Relaxed structures: Cu6Ir3Pt

The amount of Pb in Cu6Ir3Pt was varied, by putting it in place of one Pt atom in cells of 70 and 40 atoms. In each cell the atoms and the lattice relaxed.

Pb substituting for Pt in Cu6Ir3Pt (P-6m2), 14.3% Pb, relaxed in PBEsol:
{"group": "P-6", "cell": {"a": 7.009, "c": 21.33}, "sites": [["Cu", "2g", 0, 0, 0.2138], ["Cu", "2g", 0, 0, 0.3991], ["Cu", "2i", "2/3", "1/3", 0.306], ["Cu", "6l", 0.0955, 0.6191, 0.3062], ["Cu", "6l", 0.1429, 0.4286, 0.3995], ["Cu", "6l", 0.1458, 0.4323, 0.2125], ["Cu", "6l", 0.2398, 0.0481, 0.3059], ["Cu", "6l", 0.4288, 0.2858, 0.3995], ["Cu", "6l", 0.4317, 0.2906, 0.2126], ["Ir", "1f", "2/3", "1/3", 0.5], ["Ir", "2i", "2/3", "1/3", 0.11], ["Ir", "3k", 0.0952, 0.619, 0.5], ["Ir", "3k", 0.2379, 0.0476, 0.5], ["Ir", "6l", 0.0949, 0.6219, 0.1102], ["Ir", "6l", 0.2414, 0.0485, 0.1158], ["Pb", "1a", 0, 0, 0], ["Pt", "3j", 0.1414, 0.4313, 0], ["Pt", "3j", 0.4313, 0.2899, 0]]}

Pb substituting for Pt in Cu6Ir3Pt (P-6m2), 25% Pb, relaxed in PBEsol:
{"group": "P-6m2", "cell": {"a": 5.311, "c": 21.363}, "sites": [["Cu", "2g", 0, 0, 0.2135], ["Cu", "2g", 0, 0, 0.3996], ["Cu", "2i", "2/3", "1/3", 0.3069], ["Cu", "6n", 0.0001, 0.5, 0.3998], ["Cu", "6n", 0.1673, 0.3346, 0.3064], ["Cu", "6n", 0.5017, 0.0035, 0.2135], ["Ir", "1f", "2/3", "1/3", 0.5], ["Ir", "2i", "2/3", "1/3", 0.1107], ["Ir", "3k", 0.1666, 0.3332, 0.5], ["Ir", "6n", 0.168, 0.336, 0.1148], ["Pb", "1a", 0, 0, 0], ["Pt", "3j", 0.0002, 0.5001, 0]]}
